Computed properties of HfPt7 (I4/mmm)

This crystal was derived from TiPt7 (I4/mmm) by replacing Ti by Hf.

How was it computed?
We optimised the atoms and lattice with plane-wave r2SCAN in VASP, keeping the symmetry. For comparison we relaxed it with PBEsol (VASP) and the machine-learned potential MACE-MPA-0.

Computing times, on virtual CPUs of a shared Intel Xeon server
Method | k-points | One run
r2SCAN (VASP) | 10×10×10 | not given
r2SCAN (GPAW) | 10×10×10 | 19 min on 8 CPUs
PBEsol (VASP) | 10×10×10 | not given
v2-sregTM (VASP) | 10×10×10 | not given
LAK (VASP) | 10×10×10 | not given
MACE-MPA-0 | n/a | under 1 s on 1 CPU
One run is the wall time to compute the 8-atom cell from scratch, at fixed geometry with those k-points, plus any analysis of its bands, orbitals and charges, which differs between methods.

The density of states is a broadened average over interpolated bands, and can be 20% or more from the value at the Fermi level itself.

Where are the atoms?
{"space_group": "I4/mmm (No. 139)", "abc_angstrom": [3.97, 3.97, 15.969], "angles": [90, 90, 90], "sites": [["Hf", "2a", 0, 0, 0], ["Pt", "2b", 0, 0, 0.5], ["Pt", "4e", 0, 0, 0.2546], ["Pt", "8g", 0, 0.5, 0.123]]}

What does the calculation predict?
Formation energy (eV/atom): r2SCAN gives −0.606, PBEsol gives −0.570, MACE-MPA-0 gives −0.567
Volume per atom (Å³): r2SCAN gives 15.73, PBEsol gives 15.41, MACE-MPA-0 gives 16.01
Bulk modulus (GPa): MACE-MPA-0 gives 236
Density of states at E_F (states/eV per atom): r2SCAN gives 0.85, PBEsol gives 0.89

It has no band gap in r2SCAN, and the states at the Fermi level are mainly Pt d. The tight-binding model GFN1-xTB disagrees on the volume per atom, giving 18.23 Å³.

What is known of its stability?
At 0 K, MACE-MPA-0 finds no imaginary vibration in a supercell of 32 atoms.